IrMoNi2Si4 (Pm)

IrMoNi2Si4 was modelled from IrCoNi2Si4 (Pm; itself made from NiSi by substitution) by replacing Co by Mo.

We optimised the atoms and lattice with plane-wave PBEsol in VASP, keeping the symmetry. For comparison we relaxed it with the machine-learned potential PET-OMat-S.

Computing times, on virtual CPUs of a shared server
Method | k-points | One run
PBEsol (VASP) | 8×12×7 | 3.7 min on 2 CPUs
r2SCAN (VASP) | 8×12×7 | 4.4 min on 8 CPUs
PET-OMat-S | n/a | under 1 s on 1 CPU
One run is the wall time to compute the 8-atom cell from scratch, at fixed geometry with those k-points, plus any analysis of its bands, orbitals and charges, which differs between methods.

The cell's proportions changed by 25% as it relaxed. The density of states is a broadened average over interpolated bands, and can be 20% or more from the value at the Fermi level itself. The properties listed below are for a state with no moment on Ni.

The crystal is monoclinic (Pm). Its primitive cell in POSCAR format:
IrMoNi2Si4
1.0
0 5.7182 0.0411
2.87 0 0
0 -0.0396 -6.3415
Si Mo Ni Ir
4 1 2 1
Direct
0.8303 0.5 0.5541
0.1747 0 0.4363
0.3005 0.5 0.9572
0.6954 0 0.0507
0.5055 0 0.6921
0.0055 0 0.8079
0.9917 0.5 0.1936
0.4964 0.5 0.3082

Method | Formation energy (eV/atom) | Volume per atom (Å³) | Bulk modulus (GPa) | Density of states at E_F (states/eV per atom)
PBEsol | −0.496 | 13.01 | n/a | 0.30
PET-OMat-S | −0.397 | 13.43 | 175 | n/a

It has no band gap in PBEsol, and the states at the Fermi level are mainly Ni d and Mo d.

At 0 K, PET-OMat-S finds no imaginary vibration in a supercell of 16 atoms.